Sm2Fe12P7 (P-6)

The starting structure is Materials Project mp-1191147.

VASP relaxed the atoms and the lattice in PBE, with PBE PAW potentials (P, Fe_pv, Sm_3), a 520 eV cutoff, Gaussian smearing of 0.1 eV and 4×7×4 k-points along the computed cell's own vectors. The spins are collinear and spin–orbit coupling is left out, so no moment has an orbital part. An atom's moment is the part within a sphere round it, so the atoms' moments needn't add up to the cell's. In a test, such moments on V to Ni lay typically 0.2 to 0.4 μB from measured ordered moments. In a test, a search of spin orders like the one below ended with antiparallel spins for three in four known antiferromagnets, and with parallel ones for seven in eight ferromagnets.

Computing times, on virtual CPUs of a shared Intel Xeon server
Method | k-points | Work | Runs | Total CPU time
PBE (VASP) | 4×7×4 | 1 cell of 21 atoms, relaxed | 4 | 7.8 h
A total includes any relaxation, mostly from another method's geometry, and further runs for band edges, spin states, other properties or references, whose cells and meshes can differ.

The 4f electrons of Sm are frozen in the core, as in Sm³⁺, so no computed moment includes theirs. By Hund's rules the free ion has 0.71 μB, from spin and orbit together, and a crystal's field can lower that. The PBE formation energy is against the pure elements, each relaxed by the same method, and has no fitted corrections. In a test on known compounds, such values lay typically 0.05 eV per atom from measured enthalpies, and over 0.18 in one case of ten. It doesn't show whether the crystal is stable against other compounds.

The crystal is hexagonal (P-6). Its 21-atom cell in POSCAR format:
Sm2Fe12P7
1.0
8.9973 0 -0.0002
0 3.6687 0
-4.4985 0 7.7919
P Fe Sm
7 12 2
Direct
0.8903 0 0.5916
0.7013 0 0.1097
0.4084 0 0.2987
0.2892 0.5 0.8912
0.602 0.5 0.7108
0.1088 0.5 0.398
0 0 0
0.6302 0 0.5751
0.945 0 0.3698
0.4249 0 0.055
0.1196 0 0.8466
0.727 0 0.8804
0.1534 0 0.273
0.048 0.5 0.6169
0.5689 0.5 0.952
0.3831 0.5 0.4311
0.8824 0.5 0.7861
0.9038 0.5 0.1176
0.2139 0.5 0.0962
0.3333 0 0.6667
0.6667 0.5 0.3333

Spin moments in μB, without the 4f electrons of Sm, in the same order of atoms:
PBE: −0.02 −0.02 −0.02 −0.01 −0.01 −0.01 0.00 0.60 0.60 0.60 0.50 0.50 0.50 0.62 0.62 0.62 −1.45 −1.45 −1.45 0.00 −0.02

Net spin moment of the 21-atom cell, without the 4f electrons of Sm: PBE gives 0.89 μB
Formation energy: PBE gives −0.699 eV/atom
Volume: PBE gives 12.25 Å³ per atom

In PBE the state given has antiparallel spins that don't cancel, and no gap or one of under 0.1 eV. Its spins started with sizes of 3 μB on Fe. The crystal was first relaxed from a start with parallel spins, and two other patterns of signs were then tried at that geometry. The first state is the one given. The nearest other had antiparallel spins that don't cancel, with a net moment of 0.32 μB for this cell, and lay 7 meV per atom of Fe above it. So small a difference leaves the true order open. The relaxation kept the symmetry of the atoms and their starting spins. Any distortions of under 0.02 Å were then averaged out. The crystal started in the space group Pm and ended in P-6.